Tetragonal BaPbRu2O6 from first principles

BaPbRu2O6 was modelled from SrPbRu2O6 (I-42m; itself made from SrRuO3 by substitution) by replacing Sr by Ba.

How was it computed?
We optimised the atoms and lattice with plane-wave PBEsol in Quantum ESPRESSO, keeping the symmetry. We then ran r2SCAN (VASP) on the result. For comparison we relaxed it with the machine-learned potential MACE-MPA-0.

Computing times, on virtual CPUs of a shared server
Method | k-points | One run
PBEsol (Quantum ESPRESSO) | 9×9×9 | 4 min on 8 CPUs
r2SCAN (VASP) | 9×9×9 | not given
MACE-MPA-0 | n/a | under 1 s on 1 CPU
One run is the wall time to compute the 10-atom cell from scratch, at fixed geometry with those k-points, plus any analysis of its bands, orbitals and charges, which differs between methods.

The density of states is a broadened average over interpolated bands, and can be 20% or more from the value at the Fermi level itself. PBEsol often misses the gap of magnetic compounds like this one. Bulk BaPbRu2O6 was computed with parallel spins. At its relaxed geometry under PBEsol, one antiparallel start ends about 65 meV per magnetic atom higher, and no other order was tried.

Where are the atoms?
The crystal is tetragonal (I-42m). Its primitive cell in extended XYZ format, in Å:
10
Lattice="0.0866 -5.6074 0 5.608 0.0348 0 -2.8473 2.7863 3.9471" pbc="T T T"
O -1.485 1.453 2.244
O 5.523 -3.022 0
O 3.141 -5.457 0
O 1.362 -1.333 1.703
O 1.38 1.411 1.974
O -1.38 -1.411 1.974
Ba 2.847 -2.786 0
Ru 0.043 -2.804 1.974
Ru 2.804 0.017 1.974
Pb 0 0 0

What is known of its stability?
At 0 K, MACE-MPA-0 finds it unstable, with imaginary vibration at the zone centre (down to 59i cm⁻¹).

What does the calculation predict?
Property | Method and value
Formation energy (eV/atom) | PBEsol gives −1.432, MACE-MPA-0 gives −1.461
Spin moment per atom (μB) | PBEsol gives 0.33, r2SCAN gives 0.40
Volume per atom (Å³) | PBEsol gives 12.41, MACE-MPA-0 gives 13.14
Density of states at E_F (states/eV per atom) | PBEsol gives 0.50, r2SCAN gives 0.26

It has no band gap in PBEsol, and the states at the Fermi level are mainly Ru d and O p.